Relaxed structures: ZrO2

Hydrostatic pressure was applied to ZrO2. The atoms and the lattice relaxed at each pressure.

ZrO2 (P42/nmc), relaxed in SCAN+rVV10 (VASP):
{"group": "P4_2/nmc", "origin": 2, "cell": {"a": 3.594, "c": 5.201}, "sites": [["O", "4d", 0.25, 0.25, 0.4498], ["Zr", "2a", 0.25, 0.75, 0.25]]}

ZrO2 (P42/nmc), at 5 GPa, relaxed in r2SCAN (VASP):
{"group": "P4_2/nmc", "origin": 2, "cell": {"a": 3.58, "c": 5.161}, "sites": [["O", "4d", 0.25, 0.25, 0.4536], ["Zr", "2a", 0.25, 0.75, 0.25]]}

ZrO2 (P42/nmc), at 5 GPa, relaxed in LDA (GPAW):
{"group": "P4_2/nmc", "origin": 2, "cell": {"a": 3.521, "c": 5.053}, "sites": [["O", "4d", 0.25, 0.25, 0.4583], ["Zr", "2a", 0.25, 0.75, 0.25]]}

ZrO2 (P42/nmc), at 5 GPa, relaxed in SCAN+rVV10 (VASP):
{"group": "P4_2/nmc", "origin": 2, "cell": {"a": 3.572, "c": 5.14}, "sites": [["O", "4d", 0.25, 0.25, 0.4555], ["Zr", "2a", 0.25, 0.75, 0.25]]}

ZrO2 (P42/nmc), at 10 GPa, relaxed in r2SCAN (VASP):
{"group": "P4_2/nmc", "origin": 2, "cell": {"a": 3.559, "c": 5.108}, "sites": [["O", "4d", 0.25, 0.25, 0.4586], ["Zr", "2a", 0.25, 0.75, 0.25]]}

ZrO2 (P42/nmc), at 10 GPa, relaxed in PBEsol (VASP):
{"group": "P4_2/nmc", "origin": 2, "cell": {"a": 3.542, "c": 5.064}, "sites": [["O", "4d", 0.25, 0.25, 0.4637], ["Zr", "2a", 0.25, 0.75, 0.25]]}

ZrO2 (P42/nmc), at 10 GPa, relaxed in LDA (GPAW):
{"group": "P4_2/nmc", "origin": 2, "cell": {"a": 3.501, "c": 5.008}, "sites": [["O", "4d", 0.25, 0.25, 0.463], ["Zr", "2a", 0.25, 0.75, 0.25]]}

ZrO2 (P42/nmc), at 10 GPa, relaxed in SCAN+rVV10 (VASP):
{"group": "P4_2/nmc", "origin": 2, "cell": {"a": 3.551, "c": 5.093}, "sites": [["O", "4d", 0.25, 0.25, 0.4594], ["Zr", "2a", 0.25, 0.75, 0.25]]}

ZrO2 (P42/nmc), at 15 GPa, relaxed in r2SCAN (VASP):
{"group": "P4_2/nmc", "origin": 2, "cell": {"a": 3.539, "c": 5.062}, "sites": [["O", "4d", 0.25, 0.25, 0.4635], ["Zr", "2a", 0.25, 0.75, 0.25]]}

ZrO2 (P42/nmc), at 15 GPa, relaxed in PBEsol (VASP):
{"group": "P4_2/nmc", "origin": 2, "cell": {"a": 3.522, "c": 5.02}, "sites": [["O", "4d", 0.25, 0.25, 0.4689], ["Zr", "2a", 0.25, 0.75, 0.25]]}

ZrO2 (P42/nmc), at 15 GPa, relaxed in LDA (GPAW):
{"group": "P4_2/nmc", "origin": 2, "cell": {"a": 3.483, "c": 4.968}, "sites": [["O", "4d", 0.25, 0.25, 0.4674], ["Zr", "2a", 0.25, 0.75, 0.25]]}

ZrO2 (P42/nmc), at 15 GPa, relaxed in SCAN+rVV10 (VASP):
{"group": "P4_2/nmc", "origin": 2, "cell": {"a": 3.531, "c": 5.043}, "sites": [["O", "4d", 0.25, 0.25, 0.466], ["Zr", "2a", 0.25, 0.75, 0.25]]}

ZrO2 (P42/nmc), at 20 GPa, relaxed in r2SCAN (VASP):
{"group": "P4_2/nmc", "origin": 2, "cell": {"a": 3.521, "c": 5.021}, "sites": [["O", "4d", 0.25, 0.25, 0.4682], ["Zr", "2a", 0.25, 0.75, 0.25]]}

ZrO2 (P42/nmc), at 20 GPa, relaxed in PBEsol (VASP):
{"group": "P4_2/nmc", "origin": 2, "cell": {"a": 3.504, "c": 4.981}, "sites": [["O", "4d", 0.25, 0.25, 0.474], ["Zr", "2a", 0.25, 0.75, 0.25]]}

ZrO2 (P42/nmc), at 20 GPa, relaxed in LDA (GPAW):
{"group": "P4_2/nmc", "origin": 2, "cell": {"a": 3.466, "c": 4.932}, "sites": [["O", "4d", 0.25, 0.25, 0.4716], ["Zr", "2a", 0.25, 0.75, 0.25]]}

ZrO2 (P42/nmc), at 20 GPa, relaxed in SCAN+rVV10 (VASP):
{"group": "P4_2/nmc", "origin": 2, "cell": {"a": 3.514, "c": 5.005}, "sites": [["O", "4d", 0.25, 0.25, 0.4706], ["Zr", "2a", 0.25, 0.75, 0.25]]}
